Relaxed structures: CsSrH3

A uniaxial stress strained CsSrH3 along [001]. Positive strain is tensile. Indices refer to the conventional cell of the ordered crystal (Pm-3m). The atoms and the rest of the lattice relaxed, so that the only stress is the imposed one.

CsSrH3 (Pm-3m), relaxed in PBEsol (VASP):
{"group": "Pm-3m", "cell": {"a": 4.802}, "sites": [["Cs", "1a", 0, 0, 0], ["H", "3c", 0, 0.5, 0.5], ["Sr", "1b", 0.5, 0.5, 0.5]]}

CsSrH3 (Pm-3m), relaxed in LDA (Quantum ESPRESSO):
{"group": "Pm-3m", "cell": {"a": 4.721}, "sites": [["Cs", "1a", 0, 0, 0], ["H", "3c", 0, 0.5, 0.5], ["Sr", "1b", 0.5, 0.5, 0.5]]}

CsSrH3 (Pm-3m), -1% uniaxial strain along [001], relaxed in PBEsol (VASP):
{"group": "P4/mmm", "cell": {"a": 4.809, "c": 4.754}, "sites": [["Cs", "1a", 0, 0, 0], ["H", "1c", 0.5, 0.5, 0], ["H", "2e", 0, 0.5, 0.5], ["Sr", "1d", 0.5, 0.5, 0.5]]}

CsSrH3 (Pm-3m), -1% uniaxial strain along [001], relaxed in r2SCAN (GPAW):
{"group": "P4/mmm", "cell": {"a": 4.866, "c": 4.81}, "sites": [["Cs", "1a", 0, 0, 0], ["H", "1c", 0.5, 0.5, 0], ["H", "2e", 0, 0.5, 0.5], ["Sr", "1d", 0.5, 0.5, 0.5]]}

CsSrH3 (Pm-3m), +1% uniaxial strain along [001], relaxed in PBEsol (VASP):
{"group": "P4/mmm", "cell": {"a": 4.796, "c": 4.85}, "sites": [["Cs", "1a", 0, 0, 0], ["H", "1c", 0.5, 0.5, 0], ["H", "2e", 0, 0.5, 0.5], ["Sr", "1d", 0.5, 0.5, 0.5]]}

CsSrH3 (Pm-3m), +1% uniaxial strain along [001], relaxed in r2SCAN (GPAW):
{"group": "P4/mmm", "cell": {"a": 4.852, "c": 4.907}, "sites": [["Cs", "1a", 0, 0, 0], ["H", "1c", 0.5, 0.5, 0], ["H", "2e", 0, 0.5, 0.5], ["Sr", "1d", 0.5, 0.5, 0.5]]}

CsSrH3 (Pm-3m), +2% uniaxial strain along [001], relaxed in PBEsol (VASP):
{"group": "P4/mmm", "cell": {"a": 4.79, "c": 4.898}, "sites": [["Cs", "1a", 0, 0, 0], ["H", "1c", 0.5, 0.5, 0], ["H", "2e", 0, 0.5, 0.5], ["Sr", "1d", 0.5, 0.5, 0.5]]}

CsSrH3 (Pm-3m), +2% uniaxial strain along [001], relaxed in LDA (Quantum ESPRESSO):
{"group": "P4/mmm", "cell": {"a": 4.71, "c": 4.815}, "sites": [["Cs", "1a", 0, 0, 0], ["H", "1c", 0.5, 0.5, 0], ["H", "2e", 0, 0.5, 0.5], ["Sr", "1d", 0.5, 0.5, 0.5]]}

CsSrH3 (Pm-3m), +2% uniaxial strain along [001], relaxed in r2SCAN (GPAW):
{"group": "P4/mmm", "cell": {"a": 4.845, "c": 4.956}, "sites": [["Cs", "1a", 0, 0, 0], ["H", "1c", 0.5, 0.5, 0], ["H", "2e", 0, 0.5, 0.5], ["Sr", "1d", 0.5, 0.5, 0.5]]}

CsSrH3 (Pm-3m), +2% uniaxial strain along [001], other dimensions held, relaxed in PBEsol (VASP):
{"group": "P4/mmm", "cell": {"a": 4.802, "c": 4.898}, "sites": [["Cs", "1a", 0, 0, 0], ["H", "1c", 0.5, 0.5, 0], ["H", "2e", 0, 0.5, 0.5], ["Sr", "1d", 0.5, 0.5, 0.5]]}

CsSrH3 (Pm-3m), +2% uniaxial strain along [001], other dimensions held, relaxed in r2SCAN (GPAW):
{"group": "P4/mmm", "cell": {"a": 4.859, "c": 4.956}, "sites": [["Cs", "1a", 0, 0, 0], ["H", "1c", 0.5, 0.5, 0], ["H", "2e", 0, 0.5, 0.5], ["Sr", "1d", 0.5, 0.5, 0.5]]}
